Relaxed structures: BeZn3STe3

In BeZn3STe3, every Zn atom was replaced by Mg or Pb. Each began in the structure of BeZn3STe3, and the atoms and the lattice relaxed within its symmetry.

BeZn3STe3 (R3m), relaxed in HSE06 (our DFT code):
{"group": "R3m", "cell": {"a": 8.277, "c": 10.052}, "sites": [["Be", "3a", 0, 0, 0.9799], ["S", "3a", 0, 0, 0.7637], ["Te", "9b", 0.0174, 0.5087, 0.745], ["Zn", "9b", 0.1764, 0.3528, 0.3404]]}

BeZn3STe3 (R3m), relaxed in LDA (VASP):
{"group": "R3m", "cell": {"a": 8.107, "c": 9.867}, "sites": [["Be", "3a", 0, 0, 0.9799], ["S", "3a", 0, 0, 0.7619], ["Te", "9b", 0.0158, 0.5079, 0.7458], ["Zn", "9b", 0.177, 0.3539, 0.3403]]}

BeZn3STe3 (R3m), relaxed in r2SCAN0 (VASP):
{"group": "R3m", "cell": {"a": 8.237, "c": 10.006}, "sites": [["Be", "3a", 0, 0, 0.9793], ["S", "3a", 0, 0, 0.7622], ["Te", "9b", 0.0163, 0.5081, 0.7455], ["Zn", "9b", 0.1761, 0.3523, 0.3406]]}

BeMg3STe3 (R3m), relaxed in LDA (VASP):
{"group": "R3m", "cell": {"a": 8.527, "c": 10.187}, "sites": [["Be", "3a", 0, 0, 0.9811], ["Mg", "9b", 0.1785, 0.357, 0.342], ["S", "3a", 0, 0, 0.771], ["Te", "9b", 0.0266, 0.5133, 0.7406]]}

BePb3STe3 (R3m), relaxed in HSE06 (our DFT code):
{"group": "R3m", "cell": {"a": 8.605, "c": 12.806}, "sites": [["Be", "3a", 0, 0, 0.9814], ["Pb", "9b", 0.1956, 0.3913, 0.327], ["S", "3a", 0, 0, 0.8235], ["Te", "9b", 0.0338, 0.5169, 0.738]]}

BePb3STe3 (R3m), relaxed in LDA (VASP):
{"group": "R3m", "cell": {"a": 8.407, "c": 12.615}, "sites": [["Be", "3a", 0, 0, 0.9836], ["Pb", "9b", 0.1987, 0.3974, 0.3237], ["S", "3a", 0, 0, 0.8251], ["Te", "9b", 0.0336, 0.5168, 0.7401]]}

BePb3STe3 (R3m), relaxed in r2SCAN0 (VASP):
{"group": "R3m", "cell": {"a": 8.565, "c": 12.807}, "sites": [["Be", "3a", 0, 0, 0.9812], ["Pb", "9b", 0.1956, 0.3912, 0.327], ["S", "3a", 0, 0, 0.8238], ["Te", "9b", 0.0317, 0.5159, 0.738]]}
